Relaxed structures: SnSi2

In SnSi2, one Si atom in 16 (next to 1 Si and 3 Sn) was replaced by B, P or As. All runs used one cell of 24 atoms, in which the atoms and the lattice relaxed.

B substituting for Si (next to 1 Si and 3 Sn) in SnSi2 (P-3m1), 1 in 16, relaxed in PBE (GPAW):
{"group": "P3m1", "cell": {"a": 8.174, "c": 10.09}, "sites": [["B", "1a", 0, 0, 0.7373], ["Si", "1a", 0, 0, 0.9384], ["Si", "1b", "1/3", "2/3", 0.038], ["Si", "1b", "1/3", "2/3", 0.2724], ["Si", "3d", 0.0054, 0.5027, 0.7318], ["Si", "3d", 0.3273, 0.1637, 0.0289], ["Si", "3d", 0.3286, 0.1643, 0.2615], ["Si", "3d", 0.5006, 0.0012, 0.9642], ["Sn", "1c", "2/3", "1/3", 0.356], ["Sn", "1c", "2/3", "1/3", 0.6389], ["Sn", "3d", 0.1508, 0.3016, 0.6509], ["Sn", "3d", 0.165, 0.33, 0.369]]}

P substituting for Si (next to 1 Si and 3 Sn) in SnSi2 (P-3m1), 1 in 16, relaxed in PBE (GPAW):
{"group": "P3m1", "cell": {"a": 8.32, "c": 10.067}, "sites": [["P", "1a", 0, 0, 0.7326], ["Si", "1a", 0, 0, 0.9644], ["Si", "1b", "1/3", "2/3", 0.0343], ["Si", "1b", "1/3", "2/3", 0.2699], ["Si", "3d", 0.0008, 0.5004, 0.9716], ["Si", "3d", 0.3318, 0.1659, 0.2643], ["Si", "3d", 0.3325, 0.1663, 0.0296], ["Si", "3d", 0.5023, 0.0045, 0.7377], ["Sn", "1c", "2/3", "1/3", 0.3537], ["Sn", "1c", "2/3", "1/3", 0.6378], ["Sn", "3d", 0.1657, 0.3314, 0.3577], ["Sn", "3d", 0.1697, 0.3394, 0.6415]]}

As substituting for Si (next to 1 Si and 3 Sn) in SnSi2 (P-3m1), 1 in 16, relaxed in PBE (GPAW):
{"group": "P3m1", "cell": {"a": 8.343, "c": 10.117}, "sites": [["As", "1a", 0, 0, 0.7317], ["Si", "1a", 0, 0, 0.9728], ["Si", "1b", "1/3", "2/3", 0.0325], ["Si", "1b", "1/3", "2/3", 0.2663], ["Si", "3d", 0.0009, 0.5004, 0.9711], ["Si", "3d", 0.3332, 0.1666, 0.2657], ["Si", "3d", 0.3336, 0.1668, 0.0318], ["Si", "3d", 0.5022, 0.0044, 0.7378], ["Sn", "1c", "2/3", "1/3", 0.3564], ["Sn", "1c", "2/3", "1/3", 0.6389], ["Sn", "3d", 0.1665, 0.333, 0.3558], ["Sn", "3d", 0.1736, 0.3472, 0.6383]]}
